Relaxed structures: TaNbCN

Biaxial strain was applied to TaNbCN in the (001) plane. Positive strain is tensile. Indices refer to the conventional cell of the ordered crystal (P4/mmm). The atoms and the rest of the lattice relaxed, so that the only stress is the imposed one.

TaNbCN (P4/mmm), unstable to distortion according to a learned potential, relaxed in r2SCAN (VASP):
{"group": "P4/mmm", "cell": {"a": 3.137, "c": 4.448}, "sites": [["C", "1d", 0.5, 0.5, 0.5], ["N", "1a", 0, 0, 0], ["Nb", "1b", 0, 0, 0.5], ["Ta", "1c", 0.5, 0.5, 0]]}

TaNbCN (P4/mmm), unstable to distortion according to a learned potential, relaxed in PBE (GPAW):
{"group": "P4/mmm", "cell": {"a": 3.14, "c": 4.455}, "sites": [["C", "1d", 0.5, 0.5, 0.5], ["N", "1a", 0, 0, 0], ["Nb", "1b", 0, 0, 0.5], ["Ta", "1c", 0.5, 0.5, 0]]}

TaNbCN (P4/mmm), unstable to distortion according to a learned potential, relaxed in PBEsol (Quantum ESPRESSO):
{"group": "P4/mmm", "cell": {"a": 3.115, "c": 4.422}, "sites": [["C", "1d", 0.5, 0.5, 0.5], ["N", "1a", 0, 0, 0], ["Nb", "1b", 0, 0, 0.5], ["Ta", "1c", 0.5, 0.5, 0]]}

TaNbCN (P4/mmm), unstable to distortion according to a learned potential, relaxed in LAK (VASP):
{"group": "P4/mmm", "cell": {"a": 3.169, "c": 4.507}, "sites": [["C", "1d", 0.5, 0.5, 0.5], ["N", "1a", 0, 0, 0], ["Nb", "1b", 0, 0, 0.5], ["Ta", "1c", 0.5, 0.5, 0]]}

TaNbCN (P4/mmm), -2.4% biaxial strain in the (001) plane, relaxed in r2SCAN (VASP):
{"group": "P4/mmm", "cell": {"a": 3.061, "c": 4.494}, "sites": [["C", "1d", 0.5, 0.5, 0.5], ["N", "1a", 0, 0, 0], ["Nb", "1b", 0, 0, 0.5], ["Ta", "1c", 0.5, 0.5, 0]]}

TaNbCN (P4/mmm), -2.4% biaxial strain in the (001) plane, relaxed in PBE (GPAW):
{"group": "P4/mmm", "cell": {"a": 3.064, "c": 4.498}, "sites": [["C", "1d", 0.5, 0.5, 0.5], ["N", "1a", 0, 0, 0], ["Nb", "1b", 0, 0, 0.5], ["Ta", "1c", 0.5, 0.5, 0]]}

TaNbCN (P4/mmm), -1.2% biaxial strain in the (001) plane, relaxed in r2SCAN (VASP):
{"group": "P4/mmm", "cell": {"a": 3.099, "c": 4.471}, "sites": [["C", "1d", 0.5, 0.5, 0.5], ["N", "1a", 0, 0, 0], ["Nb", "1b", 0, 0, 0.5], ["Ta", "1c", 0.5, 0.5, 0]]}

TaNbCN (P4/mmm), -1.2% biaxial strain in the (001) plane, relaxed in PBE (GPAW):
{"group": "P4/mmm", "cell": {"a": 3.102, "c": 4.477}, "sites": [["C", "1d", 0.5, 0.5, 0.5], ["N", "1a", 0, 0, 0], ["Nb", "1b", 0, 0, 0.5], ["Ta", "1c", 0.5, 0.5, 0]]}

TaNbCN (P4/mmm), +1.2% biaxial strain in the (001) plane, relaxed in r2SCAN (VASP):
{"group": "P4/mmm", "cell": {"a": 3.174, "c": 4.43}, "sites": [["C", "1d", 0.5, 0.5, 0.5], ["N", "1a", 0, 0, 0], ["Nb", "1b", 0, 0, 0.5], ["Ta", "1c", 0.5, 0.5, 0]]}

TaNbCN (P4/mmm), +1.2% biaxial strain in the (001) plane, relaxed in PBE (GPAW):
{"group": "P4/mmm", "cell": {"a": 3.177, "c": 4.437}, "sites": [["C", "1d", 0.5, 0.5, 0.5], ["N", "1a", 0, 0, 0], ["Nb", "1b", 0, 0, 0.5], ["Ta", "1c", 0.5, 0.5, 0]]}

TaNbCN (P4/mmm), +2.4% biaxial strain in the (001) plane, relaxed in r2SCAN (VASP):
{"group": "P4/mmm", "cell": {"a": 3.212, "c": 4.412}, "sites": [["C", "1d", 0.5, 0.5, 0.5], ["N", "1a", 0, 0, 0], ["Nb", "1b", 0, 0, 0.5], ["Ta", "1c", 0.5, 0.5, 0]]}

TaNbCN (P4/mmm), +2.4% biaxial strain in the (001) plane, relaxed in PBE (GPAW):
{"group": "P4/mmm", "cell": {"a": 3.215, "c": 4.421}, "sites": [["C", "1d", 0.5, 0.5, 0.5], ["N", "1a", 0, 0, 0], ["Nb", "1b", 0, 0, 0.5], ["Ta", "1c", 0.5, 0.5, 0]]}

TaNbCN (P4/mmm), +2.4% biaxial strain in the (001) plane, relaxed in PBEsol (Quantum ESPRESSO):
{"group": "P4/mmm", "cell": {"a": 3.19, "c": 4.388}, "sites": [["C", "1d", 0.5, 0.5, 0.5], ["N", "1a", 0, 0, 0], ["Nb", "1b", 0, 0, 0.5], ["Ta", "1c", 0.5, 0.5, 0]]}

TaNbCN (P4/mmm), +2.4% biaxial strain in the (001) plane, relaxed in LAK (VASP):
{"group": "P4/mmm", "cell": {"a": 3.245, "c": 4.465}, "sites": [["C", "1d", 0.5, 0.5, 0.5], ["N", "1a", 0, 0, 0], ["Nb", "1b", 0, 0, 0.5], ["Ta", "1c", 0.5, 0.5, 0]]}

TaNbCN (P4/mmm), +2.4% biaxial strain in the (001) plane, other dimensions held, relaxed in r2SCAN (VASP):
{"group": "P4/mmm", "cell": {"a": 3.212, "c": 4.448}, "sites": [["C", "1d", 0.5, 0.5, 0.5], ["N", "1a", 0, 0, 0], ["Nb", "1b", 0, 0, 0.5], ["Ta", "1c", 0.5, 0.5, 0]]}

TaNbCN (P4/mmm), +2.4% biaxial strain in the (001) plane, other dimensions held, relaxed in PBE (GPAW):
{"group": "P4/mmm", "cell": {"a": 3.215, "c": 4.455}, "sites": [["C", "1d", 0.5, 0.5, 0.5], ["N", "1a", 0, 0, 0], ["Nb", "1b", 0, 0, 0.5], ["Ta", "1c", 0.5, 0.5, 0]]}
